Relaxed structures: CdSiBi2

In CdSiBi2, every Cd atom was replaced by Mg or Hg. Each began in the structure of CdSiBi2, and the atoms and the lattice relaxed within its symmetry.

CdSiBi2 (P3m1), unstable to distortion according to a learned potential, relaxed in PBEsol (GPAW):
{"group": "P3m1", "cell": {"a": 4.527, "c": 7.519}, "sites": [["Bi", "1a", 0, 0, 0.8652], ["Bi", "1c", "2/3", "1/3", 0.3789], ["Cd", "1c", "2/3", "1/3", 0.9923], ["Si", "1a", 0, 0, 0.5136]]}

HgSiBi2 (P3m1), held on the lattice of CdSiBi2, relaxed in PBEsol (GPAW):
{"group": "P3m1", "cell": {"a": 4.528, "c": 7.519}, "sites": [["Bi", "1a", 0, 0, 0.864], ["Bi", "1c", "2/3", "1/3", 0.3799], ["Hg", "1c", "2/3", "1/3", 0.9951], ["Si", "1a", 0, 0, 0.511]]}
